Relaxed structures: Pt3Zn

A uniaxial stress strained Pt3Zn along [001]. Positive strain is tensile. The atoms and the rest of the lattice relaxed, so that the only stress is the imposed one.

Pt3Zn (Pm-3m), +1% uniaxial strain along [001], relaxed in PBEsol (VASP):
{"group": "P4/mmm", "cell": {"a": 3.859, "c": 3.913}, "sites": [["Pt", "1c", 0.5, 0.5, 0], ["Pt", "2e", 0, 0.5, 0.5], ["Zn", "1a", 0, 0, 0]]}

Pt3Zn (Pm-3m), +2% uniaxial strain along [001], relaxed in PBEsol (VASP):
{"group": "P4/mmm", "cell": {"a": 3.845, "c": 3.952}, "sites": [["Pt", "1c", 0.5, 0.5, 0], ["Pt", "2e", 0, 0.5, 0.5], ["Zn", "1a", 0, 0, 0]]}

Pt3Zn (Pm-3m), +3% uniaxial strain along [001], relaxed in PBEsol (VASP):
{"group": "P4/mmm", "cell": {"a": 3.831, "c": 3.991}, "sites": [["Pt", "1c", 0.5, 0.5, 0], ["Pt", "2e", 0, 0.5, 0.5], ["Zn", "1a", 0, 0, 0]]}

Pt3Zn (Pm-3m), +3% uniaxial strain along [001], other dimensions held, relaxed in PBEsol (VASP):
{"group": "P4/mmm", "cell": {"a": 3.875, "c": 3.991}, "sites": [["Pt", "1c", 0.5, 0.5, 0], ["Pt", "2e", 0, 0.5, 0.5], ["Zn", "1a", 0, 0, 0]]}
